Relaxed structures: Ni3C

Biaxial strain was applied to Ni3C in the (0001) plane. Positive strain is tensile. The atoms and the rest of the lattice relaxed, so that the only stress is the imposed one.

Ni3C (R-3c), relaxed in MS0 (VASP):
{"group": "R-3c", "cell": {"a": 4.558, "c": 12.643}, "sites": [["C", "6b", 0, 0, 0], ["Ni", "18e", 0, 0.3199, 0.75]]}

Ni3C (R-3c), relaxed in LDA (CP2K):
{"group": "R-3c", "cell": {"a": 4.492, "c": 12.614}, "sites": [["C", "6b", 0, 0, 0], ["Ni", "18e", 0, 0.3233, 0.25]]}

Ni3C (R-3c), -1.2% biaxial strain in the (0001) plane, relaxed in r2SCAN (our DFT code):
{"group": "R-3c", "cell": {"a": 4.496, "c": 12.998}, "sites": [["C", "6b", 0, 0, 0], ["Ni", "18e", 0, 0.3266, 0.25]]}

Ni3C (R-3c), -1.2% biaxial strain in the (0001) plane, relaxed in PBEsol (our DFT code):
{"group": "R-3c", "cell": {"a": 4.476, "c": 12.984}, "sites": [["C", "6b", 0, 0, 0], ["Ni", "18e", 0, 0.3262, 0.75]]}

Ni3C (R-3c), -1.2% biaxial strain in the (0001) plane, relaxed in HSE06 (our DFT code):
{"group": "R-3c", "cell": {"a": 4.504, "c": 12.876}, "sites": [["C", "6b", 0, 0, 0], ["Ni", "18e", 0, 0.3295, 0.25]]}

Ni3C (R-3c), +1.2% biaxial strain in the (0001) plane, relaxed in r2SCAN (our DFT code):
{"group": "R-3c", "cell": {"a": 4.605, "c": 12.655}, "sites": [["C", "6b", 0, 0, 0], ["Ni", "18e", 0, 0.3285, 0.75]]}

Ni3C (R-3c), +1.2% biaxial strain in the (0001) plane, relaxed in PBEsol (our DFT code):
{"group": "R-3c", "cell": {"a": 4.585, "c": 12.63}, "sites": [["C", "6b", 0, 0, 0], ["Ni", "18e", 0, 0.3279, 0.25]]}

Ni3C (R-3c), +1.2% biaxial strain in the (0001) plane, relaxed in HSE06 (our DFT code):
{"group": "R-3c", "cell": {"a": 4.613, "c": 12.546}, "sites": [["C", "6b", 0, 0, 0], ["Ni", "18e", 0, 0.3318, 0.25]]}

Ni3C (R-3c), +2.4% biaxial strain in the (0001) plane, relaxed in r2SCAN (our DFT code):
{"group": "R-3c", "cell": {"a": 4.66, "c": 12.496}, "sites": [["C", "6b", 0, 0, 0], ["Ni", "18e", 0, 0.33, 0.25]]}

Ni3C (R-3c), +2.4% biaxial strain in the (0001) plane, relaxed in PBEsol (our DFT code):
{"group": "R-3c", "cell": {"a": 4.639, "c": 12.465}, "sites": [["C", "6b", 0, 0, 0], ["Ni", "18e", 0, 0.3291, 0.75]]}

Ni3C (R-3c), +2.4% biaxial strain in the (0001) plane, relaxed in rev-vdW-DF2 (VASP):
{"group": "R-3c", "cell": {"a": 4.682, "c": 12.545}, "sites": [["C", "6b", 0, 0, 0], ["Ni", "18e", 0, 0.3285, 0.25]]}

Ni3C (R-3c), +2.4% biaxial strain in the (0001) plane, relaxed in MS0 (VASP):
{"group": "R-3c", "cell": {"a": 4.667, "c": 12.314}, "sites": [["C", "6b", 0, 0, 0], ["Ni", "18e", 0, 0.3217, 0.25]]}

Ni3C (R-3c), +2.4% biaxial strain in the (0001) plane, relaxed in HSE06 (our DFT code):
{"group": "R-3c", "cell": {"a": 4.668, "c": 12.396}, "sites": [["C", "6b", 0, 0, 0], ["Ni", "18e", 0, 0.3336, 0.75]]}

Ni3C (R-3c), +2.4% biaxial strain in the (0001) plane, relaxed in LDA (CP2K):
{"group": "R-3c", "cell": {"a": 4.6, "c": 12.252}, "sites": [["C", "6b", 0, 0, 0], ["Ni", "18e", 0, 0.3248, 0.25]]}

Ni3C (R-3c), +2.4% biaxial strain in the (0001) plane, other dimensions held, relaxed in r2SCAN (our DFT code):
{"group": "R-3c", "cell": {"a": 4.66, "c": 12.822}, "sites": [["C", "6b", 0, 0, 0], ["Ni", "18e", 0, 0.3333, 0.25]]}

Ni3C (R-3c), +2.4% biaxial strain in the (0001) plane, other dimensions held, relaxed in PBEsol (our DFT code):
{"group": "R-3c", "cell": {"a": 4.639, "c": 12.803}, "sites": [["C", "6b", 0, 0, 0], ["Ni", "18e", 0, 0.3325, 0.75]]}

Ni3C (R-3c), +2.4% biaxial strain in the (0001) plane, other dimensions held, relaxed in HSE06 (our DFT code):
{"group": "R-3c", "cell": {"a": 4.668, "c": 12.709}, "sites": [["C", "6b", 0, 0, 0], ["Ni", "18e", 0, 0.3371, 0.75]]}
